SrLaNSe (Pca21)

This crystal was derived from BaLaNO (Pca21) by replacing O by Se, then replacing Ba by Sr.

Method
Structure relaxed by r2SCAN in the program VASP. Also run on that structure: the hybrid HSE06 (VASP). Relaxed separately: PBEsol (Quantum ESPRESSO) and the machine-learned potential PET-OMat-S.

Computing times, on virtual CPUs of a shared Intel Xeon server
Method | k-points | One run
r2SCAN (VASP) | 4×2×4 | not given
PBEsol (Quantum ESPRESSO) | 4×2×4 | 3.7 min on 8 CPUs
HSE06 (VASP) | 2×1×2 | not given
sX-LDA (VASP) | 2×1×2 | not given
PET-OMat-S | n/a | under 1 s on 1 CPU
One run is the wall time to compute the 16-atom cell from scratch, at fixed geometry with those k-points, plus any analysis of its bands, orbitals and charges, which differs between methods.

Properties
Property | Method and value
Band gap (eV) | r2SCAN gives 1.86, HSE06 gives 2.48, PBEsol gives 1.49
Formation energy (eV/atom) | r2SCAN gives −1.861, PBEsol gives −1.617, PET-OMat-S gives −1.622
Volume per atom (Å³) | r2SCAN gives 26.75, PBEsol gives 25.66, PET-OMat-S gives 27.35
Bulk modulus (GPa) | PET-OMat-S gives 39
Harmonic-mean electron mass (m_e) | r2SCAN gives 0.730

In r2SCAN the gap is direct; the valence edge is mainly N p.

Stability
At 0 K, PET-OMat-S finds no imaginary vibration in a supercell of 64 atoms.

Structure
data_SrLaNSe
_symmetry_space_group_name_H-M 'Pca21'
_symmetry_Int_Tables_number 29
_cell_length_a 6.342
_cell_length_b 10.922
_cell_length_c 6.179
_cell_angle_alpha 90
_cell_angle_beta 90
_cell_angle_gamma 90
loop_
_atom_site_label
_atom_site_fract_x
_atom_site_fract_y
_atom_site_fract_z
N1 0.4148 0.5995 0.0987
Se1 0.4889 0.1336 0.0523
Sr1 0.9959 0.1568 0.0485
La1 0.4365 0.5951 0.4898

Sr has 1 N at 2.73 and 5 Se at 3.08 to 3.22 Å; La has 3 N at 2.33 to 2.42 and 1 Se at 3.02 Å.